Computed properties of CsCNTe (Pnma)

CsCNTe was modelled from CsCNS (Pnma) by replacing S by Te.

Structure relaxed by PBEsol in the program VASP. Also run on that structure: the hybrid HSE06@PBE (GPAW). Relaxed separately: the machine-learned potential MACE-MPA-0.

Computing times, on virtual CPUs of a shared server
Method | k-points | One run
PBEsol (VASP) | 3×4×3 | not given
HSE06@PBE (GPAW) | 2×2×2 | 3.4 min on 6 CPUs
MACE-MPA-0 | n/a | 1.3 s on 1 CPU
One run is the wall time to compute the 16-atom cell from scratch, at fixed geometry with those k-points, plus any analysis of its bands, orbitals and charges, which differs between methods.

Spin-orbit coupling is left out of the properties listed below, though the crystal holds Te. The formation energy's elemental references include diamond-cubic C. In PBEsol, the conduction edge lies off the points of symmetry and was only roughly located, which at times puts the electron mass 10% or more off.

Orthorhombic, Pnma (No. 62), with a = 8.370 Å, b = 6.584 Å, c = 8.704 Å
C 4c (0.206, 1/4, 0.550)
N 4c (0.319, 1/4, 0.468)
Te 4c (0.020, 1/4, 0.698)
Cs 4c (0.186, 1/4, 0.121)

Property | PBEsol | HSE06@PBE | MACE-MPA-0
Band gap (eV) | 2.98 | 3.96 | n/a
Formation energy (eV/atom) | −0.196 | n/a | −0.283
Volume per atom (Å³) | 29.98 | n/a | 35.12
Harmonic-mean electron mass (m_e) | 0.902 | n/a | n/a

In PBEsol the gap is nearly direct; the valence edge is mainly Te p; the conduction edge is mainly C p and N p. mBJ in the program VASP has no result, as it failed a test of convergence.

At 0 K, MACE-MPA-0 finds a vibration that is very soft or unstable.